Trigonal Ti3Nb3Au2 from first principles

This crystal was derived from Nb3Pt (Pm-3n) by making a 1 + 1 superlattice of Nb and Ta (111) planes, then replacing Ta by Ti, then replacing Pt by Au.

VASP relaxed the cell in r2SCAN, with PBE PAW potentials (Ti_sv, Nb_sv, Au), a 450 eV cutoff, Gaussian smearing of 0.1 eV. That geometry also served for the hybrid HSE06 (VASP) and PBEsol+SOC (VASP). A copy was also relaxed with PBEsol (VASP).

Computing times, on virtual CPUs of a shared Intel Xeon server
Method | k-points | One run
r2SCAN (VASP) | 7×7×7 | 3.3 min on 2 CPUs
PBEsol (VASP) | 7×7×7 | 3.1 min on 1 CPU
PBEsol+SOC (VASP) | 7×7×7 | 6.3 min on 4 CPUs
MS0 (VASP) | 7×7×7 | 2.2 min on 8 CPUs
HSE06 (VASP) | 6×6×6 | 15 min on 16 CPUs
One run is the wall time to compute the 8-atom cell from scratch, at fixed geometry with those k-points, plus any analysis of its bands, orbitals and charges, which differs between methods. HSE06 (VASP) takes its exact exchange from every second k-point along each axis.

Optical values are for the mean permittivity over polarisations, from direct transitions, broadened by 0.1 eV or more, and lack excitons, local fields and phonons. They have a k-mesh of their own (10×10×10), which can leave them a few per cent off. Free electrons have Gaussian fillings of 0.2 eV here, and an assumed damping of 0.1 eV. In tests on known metals, the reflectance of orange or red light was typically 5 points off, but up to 30 in coloured ones such as copper and gold. In tests on known crystals, the index and extinction at 193 nm were typically 0.1 off, and at times 0.6. HSE06 tends to make a metal's bands too wide and its moments too large, so a GGA is often nearer to measurement. The density of states is a broadened average over interpolated bands, and can be 20% or more from the value at the Fermi level itself.

Trigonal, R32 (No. 155, hexagonal axes), with a = 7.260 Å, c = 8.968 Å
Ti 9d (0, 0.7472, 0)
Nb 9e (0, 0.2436, 1/2)
Au 6c (0, 0, 0.240)

Property | Method and value
Formation energy (eV/atom) | r2SCAN gives −0.309, PBEsol gives −0.315
Volume per atom (Å³) | r2SCAN gives 17.06, PBEsol gives 16.61
Reflectance at 589 nm (%) | r2SCAN gives 67.4, PBEsol gives 67.8
Refractive index at 589 nm | r2SCAN gives 2.86, PBEsol gives 2.91
Extinction coefficient at 193 nm | r2SCAN gives 2.39, PBEsol gives 2.52
Density of states at E_F (states/eV per atom) | r2SCAN gives 0.62, HSE06 gives 0.34, PBEsol gives 0.66, PBEsol+SOC gives 0.68

It has no band gap in r2SCAN, and the states at the Fermi level are mainly Nb d and Ti d. It has none in HSE06 either.

At 0 K, the machine-learned potential PET-OMat-S finds no imaginary vibration in a supercell of 64 atoms.